Relaxed structures: Mg2PN3

In Mg2PN3, every P atom was replaced by As, Nb or Ta. Each began in the structure of Mg2PN3, and the atoms and the lattice relaxed within its symmetry.

Mg2AsN3 (Cmce), unstable to distortion according to a learned potential, relaxed in PBEsol (VASP):
{"group": "Cmce", "cell": {"a": 5.359, "b": 10.069, "c": 10.107}, "sites": [["As", "8f", 0, 0.2443, 0.6553], ["Mg", "8f", 0, 0.0267, 0.856], ["Mg", "8f", 0, 0.1288, 0.4181], ["N", "8e", 0.25, 0.1782, 0.25], ["N", "8f", 0, 0.0697, 0.646], ["N", "8f", 0, 0.1569, 0.0109]]}

Mg2NbN3 (Cmce), unstable to distortion according to a learned potential, relaxed in PBEsol (VASP):
{"group": "Cmce", "cell": {"a": 5.646, "b": 10.649, "c": 9.912}, "sites": [["Mg", "8f", 0, 0.032, 0.8341], ["Mg", "8f", 0, 0.1104, 0.4162], ["N", "8e", 0.25, 0.1422, 0.25], ["N", "8f", 0, 0.0817, 0.6314], ["N", "8f", 0, 0.1695, 0.9774], ["Nb", "8f", 0, 0.2381, 0.1488]]}

Mg2TaN3 (Cmce), unstable to distortion according to a learned potential, relaxed in PBEsol (VASP):
{"group": "Cmce", "cell": {"a": 5.668, "b": 10.672, "c": 9.942}, "sites": [["Mg", "8f", 0, 0.0326, 0.8357], ["Mg", "8f", 0, 0.1103, 0.4167], ["N", "8e", 0.25, 0.1462, 0.25], ["N", "8f", 0, 0.0798, 0.6326], ["N", "8f", 0, 0.1686, 0.9781], ["Ta", "8f", 0, 0.2392, 0.1497]]}

Mg2AsN3 (Cmce), held on the lattice of Mg2PN3, relaxed in r2SCAN (VASP):
{"group": "Cmce", "cell": {"a": 5.064, "b": 9.545, "c": 10.001}, "sites": [["As", "8f", 0, 0.2426, 0.6546], ["Mg", "8f", 0, 0.0234, 0.8542], ["Mg", "8f", 0, 0.1332, 0.4212], ["N", "8e", 0.25, 0.1767, 0.25], ["N", "8f", 0, 0.0638, 0.6456], ["N", "8f", 0, 0.1572, 0.009]]}

Mg2AsN3 (Cmce), held on the lattice of Mg2PN3, relaxed in PBEsol (VASP):
{"group": "Cmce", "cell": {"a": 5.07, "b": 9.566, "c": 10.03}, "sites": [["As", "8f", 0, 0.2423, 0.6545], ["Mg", "8f", 0, 0.0232, 0.854], ["Mg", "8f", 0, 0.1334, 0.4214], ["N", "8e", 0.25, 0.1749, 0.25], ["N", "8f", 0, 0.063, 0.646], ["N", "8f", 0, 0.1571, 0.0083]]}
